Relaxed structures: Cu2HgGeSeTe3

In Cu2HgGeSeTe3, every Ge atom was replaced by Si, Ti, Sn or Pb. Each began in the structure of Cu2HgGeSeTe3, and the atoms and the lattice relaxed within its symmetry.

Cu2HgGeSeTe3 (Cm), relaxed in N12 (VASP):
{"group": "Cm", "cell": {"a": 8.59, "b": 8.606, "c": 7.215, "beta": 125.93}, "sites": [["Cu", "4b", 0.0049, 0.2359, 0.0096], ["Ge", "2a", 0.4983, 0.5, 0.5304], ["Hg", "2a", 0.0067, 0.5, 0.5236], ["Se", "2a", 0.4036, 0.5, 0.7876], ["Te", "2a", 0.3763, 0, 0.8053], ["Te", "4b", 0.3692, 0.2663, 0.2441]]}

Cu2HgSiSeTe3 (Cm), relaxed in PBEsol (GPAW):
{"group": "Cm", "cell": {"a": 8.484, "b": 8.511, "c": 7.112, "beta": 125.92}, "sites": [["Cu", "4b", 0.4949, 0.2628, 0.9906], ["Hg", "2a", 0.4933, 0, 0.4779], ["Se", "2a", 0.094, 0, 0.216], ["Si", "2a", 0.002, 0, 0.4679], ["Te", "2a", 0.1301, 0.5, 0.1992], ["Te", "4b", 0.1289, 0.2289, 0.7517]]}

Cu2HgSiSeTe3 (Cm), relaxed in N12 (VASP):
{"group": "Cm", "cell": {"a": 8.531, "b": 8.548, "c": 7.124, "beta": 126.05}, "sites": [["Cu", "4b", 0.0063, 0.2362, 0.0099], ["Hg", "2a", 0.001, 0.5, 0.518], ["Se", "2a", 0.4073, 0.5, 0.7791], ["Si", "2a", 0.4995, 0.5, 0.5342], ["Te", "2a", 0.3661, 0, 0.8003], ["Te", "4b", 0.3733, 0.275, 0.2516]]}

Cu2HgTiSeTe3 (Cm), relaxed in PBEsol (GPAW):
{"group": "Cm", "cell": {"a": 8.459, "b": 8.441, "c": 7.315, "beta": 125.29}, "sites": [["Cu", "4b", 0.4976, 0.2609, 0.9913], ["Hg", "2a", 0.4913, 0, 0.4835], ["Se", "2a", 0.0961, 0, 0.2053], ["Te", "2a", 0.122, 0.5, 0.2063], ["Te", "4b", 0.1306, 0.2291, 0.7543], ["Ti", "2a", 0.0011, 0, 0.4591]]}

Cu2HgTiSeTe3 (Cm), relaxed in N12 (VASP):
{"group": "Cm", "cell": {"a": 8.529, "b": 8.491, "c": 7.343, "beta": 125.41}, "sites": [["Cu", "4b", 0.0035, 0.2371, 0.009], ["Hg", "2a", 0.0034, 0.5, 0.515], ["Se", "2a", 0.4038, 0.5, 0.7893], ["Te", "2a", 0.3767, 0, 0.7955], ["Te", "4b", 0.3707, 0.2732, 0.2475], ["Ti", "2a", 0.0008, 0, 0.5417]]}

Cu2HgSnSeTe3 (Cm), relaxed in N12 (VASP):
{"group": "Cm", "cell": {"a": 8.697, "b": 8.71, "c": 7.406, "beta": 125.51}, "sites": [["Cu", "4b", 0.497, 0.2638, 0.9896], ["Hg", "2a", 0.4897, 0, 0.4745], ["Se", "2a", 0.1021, 0, 0.2016], ["Sn", "2a", 0.0016, 0, 0.471], ["Te", "2a", 0.107, 0.5, 0.1886], ["Te", "4b", 0.1363, 0.246, 0.7653]]}

Cu2HgPbSeTe3 (Cm), relaxed in PBEsol (GPAW):
{"group": "Cm", "cell": {"a": 8.704, "b": 8.667, "c": 7.501, "beta": 125.32}, "sites": [["Cu", "4b", 0.0024, 0.2375, 0.0107], ["Hg", "2a", 0.0145, 0.5, 0.5289], ["Pb", "2a", 0.4963, 0.5, 0.5277], ["Se", "2a", 0.3926, 0.5, 0.8105], ["Te", "2a", 0.406, 0, 0.8162], ["Te", "4b", 0.3595, 0.2432, 0.2249]]}

Cu2HgPbSeTe3 (Cm), relaxed in N12 (VASP):
{"group": "Cm", "cell": {"a": 8.77, "b": 8.752, "c": 7.519, "beta": 125.42}, "sites": [["Cu", "4b", 0.0023, 0.2358, 0.0105], ["Hg", "2a", 0.0131, 0.5, 0.5285], ["Pb", "2a", 0.4976, 0.5, 0.5277], ["Se", "2a", 0.3929, 0.5, 0.8076], ["Te", "2a", 0.4055, 0, 0.8177], ["Te", "4b", 0.3598, 0.2443, 0.226]]}

Cu2HgPbSeTe3 (Cm), held on the lattice of Cu2HgGeSeTe3, relaxed in r2SCAN (VASP):
{"group": "Cm", "cell": {"a": 8.61, "b": 8.628, "c": 7.248, "beta": 125.88}, "sites": [["Cu", "4b", 0.0029, 0.2378, 0.0089], ["Hg", "2a", 0.0161, 0.5, 0.5294], ["Pb", "2a", 0.4946, 0.5, 0.5273], ["Se", "2a", 0.3935, 0.5, 0.8133], ["Te", "2a", 0.4035, 0, 0.8162], ["Te", "4b", 0.3598, 0.2438, 0.2253]]}

Cu2HgPbSeTe3 (Cm), held on the lattice of Cu2HgGeSeTe3, relaxed in PBEsol (GPAW):
{"group": "Cm", "cell": {"a": 8.544, "b": 8.551, "c": 7.199, "beta": 125.86}, "sites": [["Cu", "4b", 0.4947, 0.2623, 0.9909], ["Hg", "2a", 0.4871, 0, 0.4705], ["Pb", "2a", 0.007, 0, 0.4729], ["Se", "2a", 0.1091, 0, 0.1869], ["Te", "2a", 0.0969, 0.5, 0.1817], ["Te", "4b", 0.1387, 0.2567, 0.7759]]}

Cu2HgPbSeTe3 (Cm), held on the lattice of Cu2HgGeSeTe3, relaxed in N12 (VASP):
{"group": "Cm", "cell": {"a": 8.59, "b": 8.606, "c": 7.215, "beta": 125.92}, "sites": [["Cu", "4b", 0.4943, 0.2645, 0.9911], ["Hg", "2a", 0.4893, 0, 0.4697], ["Pb", "2a", 0.0059, 0, 0.4736], ["Se", "2a", 0.1097, 0, 0.1908], ["Te", "2a", 0.0968, 0.5, 0.1779], ["Te", "4b", 0.1383, 0.2562, 0.7756]]}
